Computed properties of Cd4ZnSTe4 (Imm2)

The starting structure is that of CdTe (F-43m), with 1/5 of the Cd replaced by Zn and 1/5 of the Te replaced by S in one ordered arrangement.

PBEsol: plane-wave DFT (VASP), gave the structure
HSE06: hybrid DFT (VASP), at the PBEsol geometry
PET-MAD-S 1.6: machine-learned potential, relaxed for itself

Computing times, on virtual CPUs of a shared Intel Xeon server
Method | k-points | One run
PBEsol (VASP) | 6×6×6 | 3.6 min on 2 CPUs
r2SCAN (VASP) | 6×6×6 | 4.9 min on 8 CPUs
HSE06 (VASP) | 4×4×4 | 27 min on 16 CPUs
PET-MAD-S 1.6 | n/a | under 1 s on 1 CPU
One run is the wall time to compute the 10-atom cell from scratch, at fixed geometry with those k-points, plus any analysis of its bands, orbitals and charges, which differs between methods. Semilocal runs correct the energies, forces and stresses of HSE06 (VASP) for a coarse k-mesh, and a single run's time leaves them out.

Spin-orbit coupling is left out of the properties listed below, though the crystal holds Te. The formation energy's elemental references include the S8 molecule. The HSE06 k-mesh is coarse, which can put its gap about 0.05 eV off.

The crystal is orthorhombic (Imm2). Its primitive cell in fractional coordinates:
a, b, c = 4.44, 4.441, 15.973 Å; α, β, γ = 97.99°, 82.01°, 90°
S 0.8469 0.6531 0.3061
Zn 0.2051 0.7949 0.5898
Cd 0.9965 0.0035 0.007
Cd 0.6045 0.3955 0.7909
Cd 0.8051 0.1949 0.3897
Cd 0.3888 0.6112 0.2223
Te 0.6588 0.8412 0.6824
Te 0.2511 0.2489 0.4979
Te 0.4426 0.0574 0.1147
Te 0.0505 0.4495 0.899

Zn has 4 Te at 2.65 Å.

At 0 K, PBEsol finds no imaginary vibration at the zone centre.

Property | Method and value
Band gap (eV) | PBEsol gives 0.58, HSE06 gives 1.55
Formation energy (eV/atom) | PBEsol gives −0.409, PET-MAD-S 1.6 gives −0.611
Volume per atom (Å³) | PBEsol gives 30.88, PET-MAD-S 1.6 gives 31.70
Bulk modulus (GPa) | PBEsol gives 47, PET-MAD-S 1.6 gives 43
Harmonic-mean electron mass (m_e) | PBEsol gives 0.062, HSE06 gives 0.116
Harmonic-mean hole mass (m_e) | PBEsol gives 0.15, HSE06 gives 0.26

In PBEsol the gap is direct; the valence edge is mainly Te p.